Relaxed structures: Ga2AlAs2Sb

One point defect at a time was put into Ga2AlAs2Sb: Ga vacancy (site 2 of 4); Ga vacancy (site 3 of 4). The perfect cell has 24 atoms. Its lattice was held, and the atoms relaxed.

Ga2AlAs2Sb (P1), relaxed in PBE (VASP):
24
Lattice="-2.4148 -4.1787 6.8111 2.4148 -4.1787 -6.8111 8.4127 2.0894 6.7973" pbc="T T T"
As 1.582 -4.179 -1.943
Al 3.9 -4.179 -1.066
As 8.449 -2.088 -0.819
Al 10.81 -2.09 0.011
As 4.378 -2.09 0.22
Ga 6.762 -2.089 1.017
As 0.417 -6.269 1.378
As 0.417 -2.09 1.378
Ga 2.804 -6.269 2.141
Ga 2.804 -2.091 2.141
Sb 7.249 -4.178 2.538
Ga -1.066 -6.268 3.432
Ga -1.066 -2.089 3.432
Sb 3.177 -4.18 3.694
Sb 3.177 -0.001 3.694
Ga 5.655 -4.178 4.647
Ga 5.655 0.001 4.647
As -0.833 -4.179 4.868
Al 1.485 -4.179 5.745
As 6.035 -2.088 5.992
Al 8.395 -2.09 6.822
As 1.964 -2.09 7.032
Ga 4.347 -2.089 7.828
Sb 4.835 -4.178 9.349

A neutral Ga vacancy (site 2 of 4) in Ga2AlAs2Sb (P1), 24-atom cell, relaxed in PBE (VASP):
23
Lattice="-2.4148 -4.1787 6.8111 2.4148 -4.1787 -6.8111 8.4127 2.0894 6.7973" pbc="T T T"
Al 2.436 -4.137 -6.721
As 1.592 -4.175 -1.919
Al 3.937 -4.173 -1.067
As 8.462 -2.074 -0.797
Al 0.001 -4.236 0.064
As 4.377 -2.087 0.256
Ga 6.766 -2.09 1.026
As 0.415 -2.102 1.396
As 0.51 -6.275 1.476
Ga 2.807 -2.09 2.221
Sb 7.26 -4.213 2.55
Ga -1.04 -6.268 3.437
Sb 3.121 -4.511 3.547
Ga -1.046 -2.094 3.468
Sb 3.114 0.344 3.548
Ga 5.568 -4.214 4.609
Ga 5.577 0.048 4.632
As -0.82 -4.188 4.901
Al 1.53 -4.177 5.74
As 6.031 -2.097 5.925
As 1.953 -2.086 7.052
Ga 4.324 -2.088 7.731
Sb 4.827 -4.145 9.364

A neutral Ga vacancy (site 3 of 4) in Ga2AlAs2Sb (P1), 24-atom cell, relaxed in PBE (VASP):
23
Lattice="-2.4148 -4.1787 6.8111 2.4148 -4.1787 -6.8111 8.4127 2.0894 6.7973" pbc="T T T"
As 1.538 -4.082 -1.992
Al 3.87 -4.166 -1.073
As 8.438 -2.092 -0.833
Al 0.01 -4.192 0.004
As 4.384 -2.063 0.246
Ga 6.796 -1.991 1.061
As 0.287 -6.272 1.369
As 0.346 -2.086 1.403
Ga 2.668 -6.273 2.109
Ga 2.738 -2.085 2.123
Sb 7.267 -4.182 2.526
Ga -1.067 -2.08 3.557
Sb 3.133 -4.184 3.695
Sb 3.22 0.008 3.682
Ga 5.638 -4.18 4.628
Ga 5.771 0 4.562
As -0.947 -4.272 4.798
Al 1.36 -4.2 5.715
As 6.039 -2.087 5.975
Al 8.397 -6.257 6.803
As 1.94 -2.12 7.043
Ga 4.365 -2.195 7.855
Sb 5.379 -4.169 9.501
